Relaxed structures: YCoGa5

In YCoGa5, one Co atom in 4 was replaced by Fe, Ni or Pd. All runs used one cell of 28 atoms, in which the atoms and the lattice relaxed.

YCoGa5 (P4/mmm), relaxed in r2SCAN+rVV10:
{"group": "P4/mmm", "cell": {"a": 4.168, "c": 6.746}, "sites": [["Co", "1b", 0, 0, 0.5], ["Ga", "1c", 0.5, 0.5, 0], ["Ga", "4i", 0, 0.5, 0.3121], ["Y", "1a", 0, 0, 0]]}

Fe substituting for Co in YCoGa5 (P4/mmm), 1 in 4, relaxed in PBE:
{"group": "I4/mmm", "cell": {"a": 8.454, "c": 13.705}, "sites": [["Co", "2b", 0, 0, 0.5], ["Co", "4c", 0, 0.5, 0], ["Fe", "2a", 0, 0, 0], ["Ga", "8f", 0.25, 0.25, 0.25], ["Ga", "16n", 0, 0.2489, 0.094], ["Ga", "16n", 0, 0.2506, 0.406], ["Y", "4d", 0, 0.5, 0.25], ["Y", "4e", 0, 0, 0.2505]]}

Fe substituting for Co in YCoGa5 (P4/mmm), 1 in 4, relaxed in r2SCAN+rVV10:
{"group": "I4/mmm", "cell": {"a": 8.334, "c": 13.524}, "sites": [["Co", "2b", 0, 0, 0.5], ["Co", "4c", 0, 0.5, 0], ["Fe", "2a", 0, 0, 0], ["Ga", "8f", 0.25, 0.25, 0.25], ["Ga", "16n", 0, 0.2489, 0.0936], ["Ga", "16n", 0, 0.2506, 0.4063], ["Y", "4d", 0, 0.5, 0.25], ["Y", "4e", 0, 0, 0.2504]]}

Ni substituting for Co in YCoGa5 (P4/mmm), 1 in 4, relaxed in PBE:
{"group": "I4/mmm", "cell": {"a": 8.478, "c": 13.659}, "sites": [["Co", "2b", 0, 0, 0.5], ["Co", "4c", 0, 0.5, 0], ["Ga", "8f", 0.25, 0.25, 0.25], ["Ga", "16n", 0, 0.2493, 0.4054], ["Ga", "16n", 0, 0.2523, 0.095], ["Ni", "2a", 0, 0, 0], ["Y", "4d", 0, 0.5, 0.25], ["Y", "4e", 0, 0, 0.2491]]}

Ni substituting for Co in YCoGa5 (P4/mmm), 1 in 4, relaxed in r2SCAN+rVV10:
{"group": "I4/mmm", "cell": {"a": 8.359, "c": 13.452}, "sites": [["Co", "2b", 0, 0, 0.5], ["Co", "4c", 0, 0.5, 0], ["Ga", "8f", 0.25, 0.25, 0.25], ["Ga", "16n", 0, 0.2493, 0.4057], ["Ga", "16n", 0, 0.2522, 0.0946], ["Ni", "2a", 0, 0, 0], ["Y", "4d", 0, 0.5, 0.25], ["Y", "4e", 0, 0, 0.2491]]}

Pd substituting for Co in YCoGa5 (P4/mmm), 1 in 4, relaxed in PBE:
{"group": "I4/mmm", "cell": {"a": 8.54, "c": 13.695}, "sites": [["Co", "2b", 0, 0, 0.5], ["Co", "4c", 0, 0.5, 0], ["Ga", "8f", 0.25, 0.25, 0.25], ["Ga", "16n", 0, 0.2489, 0.4055], ["Ga", "16n", 0, 0.2594, 0.097], ["Pd", "2a", 0, 0, 0], ["Y", "4d", 0, 0.5, 0.25], ["Y", "4e", 0, 0, 0.2487]]}

Pd substituting for Co in YCoGa5 (P4/mmm), 1 in 4, relaxed in r2SCAN+rVV10:
{"group": "I4/mmm", "cell": {"a": 8.419, "c": 13.487}, "sites": [["Co", "2b", 0, 0, 0.5], ["Co", "4c", 0, 0.5, 0], ["Ga", "8f", 0.25, 0.25, 0.25], ["Ga", "16n", 0, 0.249, 0.4058], ["Ga", "16n", 0, 0.2595, 0.0968], ["Pd", "2a", 0, 0, 0], ["Y", "4d", 0, 0.5, 0.25], ["Y", "4e", 0, 0, 0.2487]]}
